Crystal record: ZrNb2CrN4 (Cm)

ZrNb2CrN4 was modelled from ZrNb2MoN4 (Cm; itself made from MoN by substitution) by replacing Mo by Cr.

How was it computed?
PBE: plane-wave DFT (VASP), gave the structure
MACE-MPA-0: machine-learned potential, relaxed for itself

Computing times, on virtual CPUs of a shared server
Method | k-points | One run
PBE (VASP) | 13×8×13 | 4 min on 12 CPUs
MACE-MPA-0 | n/a | under 1 s on 1 CPU
One run is the wall time to compute the 8-atom cell from scratch, at fixed geometry with those k-points, plus any analysis of its bands, orbitals and charges, which differs between methods.

The density of states is a broadened average over interpolated bands, and can be 20% or more from the value at the Fermi level itself. The spins were started parallel, and another order may lie lower.

Where are the atoms?
The crystal is monoclinic (Cm). Its primitive cell in POSCAR format:
ZrNb2CrN4
1.0
0 -2.986 0
-5.1184 0 0.0109
2.5533 1.493 -5.6553
N Zr Nb Cr
4 1 2 1
Direct
0.8867 0.5489 0.7733
0.1145 0.4559 0.2289
0.3795 0.0399 0.759
0.6185 0.9429 0.2371
0.2547 0.2596 0.5094
0.9992 0.0009 0.9983
0.7458 0.7477 0.4915
0.5012 0.5043 0.0024

What does the calculation predict?
Property | Method and value
Formation energy (eV/atom) | PBE gives −0.915, MACE-MPA-0 gives −0.883
Spin moment per atom (μB) | PBE gives 0.20
Volume per atom (Å³) | PBE gives 10.79, MACE-MPA-0 gives 10.90
Bulk modulus (GPa) | MACE-MPA-0 gives 262
Density of states at E_F (states/eV per atom) | PBE gives 0.38

It has no band gap in PBE, and the states at the Fermi level are mainly Nb d and Cr d.

What is known of its stability?
At 0 K, MACE-MPA-0 finds no imaginary vibration in a supercell of 32 atoms.